Relaxed structures: Cd3Pt4In

In Cd3Pt4In, every In atom was replaced by Li, Al or Cu. Each began in the structure of Cd3Pt4In, and the atoms and the lattice relaxed within its symmetry.

Cd3Pt4In (I4/mmm), relaxed in BEEF-vdW (VASP):
{"group": "I4/mmm", "cell": {"a": 4.301, "c": 15.666}, "sites": [["Cd", "2a", 0, 0, 0], ["Cd", "4e", 0, 0, 0.2492], ["In", "2b", 0, 0, 0.5], ["Pt", "8g", 0, 0.5, 0.1229]]}

Cd3Pt4In (I4/mmm), relaxed in HSE06 (our DFT code):
{"group": "I4/mmm", "cell": {"a": 4.235, "c": 15.294}, "sites": [["Cd", "2a", 0, 0, 0], ["Cd", "4e", 0, 0, 0.2491], ["In", "2b", 0, 0, 0.5], ["Pt", "8g", 0, 0.5, 0.123]]}

Cd3Pt4Li (I4/mmm), relaxed in PBEsol (our DFT code):
{"group": "I4/mmm", "cell": {"a": 4.069, "c": 15.353}, "sites": [["Cd", "2a", 0, 0, 0], ["Cd", "4e", 0, 0, 0.2506], ["Li", "2b", 0, 0, 0.5], ["Pt", "8g", 0, 0.5, 0.1222]]}

Cd3Pt4Li (I4/mmm), relaxed in BEEF-vdW (VASP):
{"group": "I4/mmm", "cell": {"a": 4.202, "c": 15.586}, "sites": [["Cd", "2a", 0, 0, 0], ["Cd", "4e", 0, 0, 0.2506], ["Li", "2b", 0, 0, 0.5], ["Pt", "8g", 0, 0.5, 0.1217]]}

Cd3Pt4Li (I4/mmm), relaxed in HSE06 (our DFT code):
{"group": "I4/mmm", "cell": {"a": 4.138, "c": 15.22}, "sites": [["Cd", "2a", 0, 0, 0], ["Cd", "4e", 0, 0, 0.2506], ["Li", "2b", 0, 0, 0.5], ["Pt", "8g", 0, 0.5, 0.122]]}

Cd3Pt4Al (I4/mmm), relaxed in BEEF-vdW (VASP):
{"group": "I4/mmm", "cell": {"a": 4.248, "c": 15.285}, "sites": [["Al", "2b", 0, 0, 0.5], ["Cd", "2a", 0, 0, 0], ["Cd", "4e", 0, 0, 0.2487], ["Pt", "8g", 0, 0.5, 0.1161]]}

Cd3Pt4Cu (I4/mmm), relaxed in PBEsol (our DFT code) (doubtful: two programs disagree under PBEsol):
{"group": "I4/mmm", "cell": {"a": 4.085, "c": 15.133}, "sites": [["Cd", "2a", 0, 0, 0], ["Cd", "4e", 0, 0, 0.2504], ["Cu", "2b", 0, 0, 0.5], ["Pt", "8g", 0, 0.5, 0.1202]]}

Cd3Pt4Cu (I4/mmm), relaxed in BEEF-vdW (VASP):
{"group": "I4/mmm", "cell": {"a": 4.209, "c": 15.44}, "sites": [["Cd", "2a", 0, 0, 0], ["Cd", "4e", 0, 0, 0.2505], ["Cu", "2b", 0, 0, 0.5], ["Pt", "8g", 0, 0.5, 0.1203]]}

Cd3Pt4Cu (I4/mmm), relaxed in HSE06 (our DFT code):
{"group": "I4/mmm", "cell": {"a": 4.151, "c": 15.042}, "sites": [["Cd", "2a", 0, 0, 0], ["Cd", "4e", 0, 0, 0.2506], ["Cu", "2b", 0, 0, 0.5], ["Pt", "8g", 0, 0.5, 0.1208]]}

Cd3Pt4Li (I4/mmm), held on the lattice of Cd3Pt4In, relaxed in r2SCAN (our DFT code):
{"group": "I4/mmm", "cell": {"a": 4.222, "c": 15.372}, "sites": [["Cd", "2a", 0, 0, 0], ["Cd", "4e", 0, 0, 0.2509], ["Li", "2b", 0, 0, 0.5], ["Pt", "8g", 0, 0.5, 0.1231]]}

Cd3Pt4Li (I4/mmm), held on the lattice of Cd3Pt4In, relaxed in PBEsol (our DFT code):
{"group": "I4/mmm", "cell": {"a": 4.182, "c": 15.342}, "sites": [["Cd", "2a", 0, 0, 0], ["Cd", "4e", 0, 0, 0.2508], ["Li", "2b", 0, 0, 0.5], ["Pt", "8g", 0, 0.5, 0.1231]]}

Cd3Pt4Li (I4/mmm), held on the lattice of Cd3Pt4In, relaxed in BEEF-vdW (VASP):
{"group": "I4/mmm", "cell": {"a": 4.301, "c": 15.666}, "sites": [["Cd", "2a", 0, 0, 0], ["Cd", "4e", 0, 0, 0.2508], ["Li", "2b", 0, 0, 0.5], ["Pt", "8g", 0, 0.5, 0.1225]]}

Cd3Pt4Li (I4/mmm), held on the lattice of Cd3Pt4In, relaxed in HSE06 (our DFT code):
{"group": "I4/mmm", "cell": {"a": 4.235, "c": 15.294}, "sites": [["Cd", "2a", 0, 0, 0], ["Cd", "4e", 0, 0, 0.2508], ["Li", "2b", 0, 0, 0.5], ["Pt", "8g", 0, 0.5, 0.1229]]}
